Computed properties of ZrTi2N3 (C2/c)

This crystal was built from HfTi2N3 (C2/c; itself made from TiN by substitution) by replacing Hf by Zr.

Method
We optimised the atoms and lattice with plane-wave PBEsol in VASP, keeping the symmetry. For comparison we relaxed it with the machine-learned potential MACE-MPA-0.

Computing times, on virtual CPUs of a shared server
Method | k-points | One run
PBEsol (VASP) | 7×7×6 | 3.2 min on 4 CPUs
SCAN (VASP) | 7×7×6 | 2.8 min on 8 CPUs
MACE-MPA-0 | n/a | 1.5 s on 1 CPU
One run is the wall time to compute the 12-atom cell from scratch, at fixed geometry with those k-points, plus any analysis of its bands, orbitals and charges, which differs between methods.

The density of states is a broadened average over interpolated bands, and can be 20% or more from the value at the Fermi level itself. The k-mesh alone can make changes of about 3% in the density of states, so its trend here is hardly resolved.

Structure
The crystal is monoclinic (C2/c). Its primitive cell in POSCAR format:
ZrTi2N3
1.0
2.6574 -4.6055 0.0035
2.6574 4.6055 0.0035
-1.7651 0 5.0049
N Ti Zr
6 4 2
Direct
0.6485 0.8238 0.999
0.1762 0.3515 0.501
0.3515 0.1762 0.001
0.8238 0.6485 0.499
0 0.5 0
0.5 0 0.5
0.4163 0.5837 0.25
0.5837 0.4163 0.75
0.2527 0.7472 0.75
0.7472 0.2527 0.25
0.9165 0.0835 0.75
0.0835 0.9165 0.25

Stability
At 0 K, MACE-MPA-0 finds no imaginary vibration at the zone centre.

Properties
Property | PBEsol | MACE-MPA-0
Formation energy (eV/atom) | −1.902 | −1.706
Volume per atom (Å³) | 10.21 | 10.57
Bulk modulus (GPa) | n/a | 243
Density of states within 0.4 eV of E_F (states/eV per atom) | 0.41 | n/a

It has no band gap in PBEsol, and the states at the Fermi level are mainly Ti d.